Monoclinic CdZnNb2O7 from first principles

This crystal was modelled from CdZnV2O7 (C2; itself made from Cd2V2O7 by substitution) by replacing V by Nb.

How was it computed?
The geometry is from PBE (420 eV cutoff) under symmetry constraints. Single-point runs followed with the hybrid PBE0. Values from the machine-learned potential PET-OMat-S follow a separate relaxation.

Computing times, on virtual CPUs of a shared Intel Xeon (Granite Rapids) server
Method | k-points | One run
PBE | 5×5×5 | 1.9 min on 1 CPU
PBE0 | 3×3×3 | 3.3 min on 2 CPUs
PET-OMat-S | n/a | under 1 s on 1 CPU
One run is the wall time to compute the 11-atom cell from scratch, at fixed geometry with those k-points, plus any analysis of its bands, orbitals and charges, which differs between methods.

Where are the atoms?
The crystal is monoclinic (C2). Its primitive cell in fractional coordinates:
a, b, c = 5.704, 5.704, 5.419 Å; α, β, γ = 95.66°, 95.66°, 109.05°
O 0.9032 0.5829 0.326
O 0.4171 0.0968 0.674
O 0.0268 0.3655 0.7279
O 0.6345 0.9732 0.2721
O 0.044 0.956 0
O 0.5572 0.5847 0.7911
O 0.4153 0.4428 0.2089
Nb 0.2552 0.2521 0.8909
Nb 0.7479 0.7448 0.1091
Zn 0.6975 0.3025 0.5
Cd 0.3013 0.6987 0.5

Nb has 5 O at 1.82 to 2.26 Å; Zn has 6 O at 2.03 to 2.51 Å; Cd has 6 O at 2.23 to 2.55 Å.

What does the calculation predict?
Property | PBE | PBE0 | PET-OMat-S
Band gap (eV) | 3.24 | 5.55 | n/a
Formation energy (eV/atom) | −2.143 | n/a | n/a
Volume per atom (Å³) | 14.93 | n/a | 15.17
Bulk modulus (GPa) | 77 | n/a | 77
Shear modulus (GPa) | 19 | n/a | 20
Debye temperature from elasticity (K) | 275 | n/a | 280

In PBE the valence edge is mainly O p.

What is known of its stability?
At 0 K, PBE finds no imaginary vibration at the zone centre.